Relaxed structures: MnCoNi6

One point defect at a time was put into MnCoNi6: Co vacancy; N interstitial. The perfect cell has 32 atoms. Its lattice was held, and the atoms relaxed.

A neutral Co vacancy in MnCoNi6 (P4/mmm), 32-atom cell, spin-polarized, relaxed in PBEsol (Quantum ESPRESSO):
{"group": "I4/mmm", "cell": {"a": 6.973, "c": 14.004}, "sites": [["Co", "2b", 0, 0, 0.5], ["Co", "4c", 0, 0.5, 0], ["Mn", "4d", 0, 0.5, 0.25], ["Mn", "4e", 0, 0, 0.2492], ["Ni", "8f", 0.25, 0.25, 0.25], ["Ni", "8h", 0.2489, 0.2489, 0], ["Ni", "16n", 0, 0.2485, 0.1213], ["Ni", "16n", 0, 0.2501, 0.3779]]}

A neutral N interstitial in MnCoNi6 (P4/mmm), 32-atom cell, spin-polarized, relaxed in PBEsol (Quantum ESPRESSO):
{"group": "I4mm", "cell": {"a": 6.973, "c": 14.004}, "sites": [["Co", "2a", 0, 0, 0.2545], ["Co", "2a", 0, 0, 0.7589], ["Co", "4b", 0, 0.5, 0.2551], ["Mn", "2a", 0, 0, 0.0026], ["Mn", "2a", 0, 0, 0.4985], ["Mn", "4b", 0, 0.5, 0.0024], ["N", "2a", 0, 0, 0.6288], ["Ni", "8c", 0.2467, 0.2467, 0.2557], ["Ni", "8c", 0.2475, 0.2475, 0.0022], ["Ni", "8d", 0, 0.2462, 0.1312], ["Ni", "8d", 0, 0.25, 0.3771], ["Ni", "8d", 0, 0.2508, 0.876], ["Ni", "8d", 0, 0.2639, 0.6307]]}
